Relaxed structures: CuZn

Biaxial strain was applied to CuZn in the (0001) plane. Positive strain is tensile. Indices refer to the conventional cell of the ordered crystal (R-3m). On the cubic axes of the simpler crystal in which Cu and Zn aren't told apart, (0001) is of the type {111}. The atoms and the rest of the lattice relaxed, so that the only stress is the imposed one.

CuZn (R-3m), +0.75% biaxial strain in the (0001) plane, relaxed in PBEsol:
{"group": "R-3m", "cell": {"a": 2.64, "c": 12.414}, "sites": [["Cu", "3b", 0, 0, 0.5], ["Zn", "3a", 0, 0, 0]]}

CuZn (R-3m), +1.5% biaxial strain in the (0001) plane, relaxed in PBEsol:
{"group": "R-3m", "cell": {"a": 2.659, "c": 12.357}, "sites": [["Cu", "3b", 0, 0, 0.5], ["Zn", "3a", 0, 0, 0]]}

CuZn (R-3m), +2.25% biaxial strain in the (0001) plane, relaxed in PBEsol:
{"group": "R-3m", "cell": {"a": 2.679, "c": 12.299}, "sites": [["Cu", "3b", 0, 0, 0.5], ["Zn", "3a", 0, 0, 0]]}

CuZn (R-3m), +2.25% biaxial strain in the (0001) plane, other dimensions held, relaxed in PBEsol:
{"group": "R-3m", "cell": {"a": 2.679, "c": 12.47}, "sites": [["Cu", "3b", 0, 0, 0.5], ["Zn", "3a", 0, 0, 0]]}
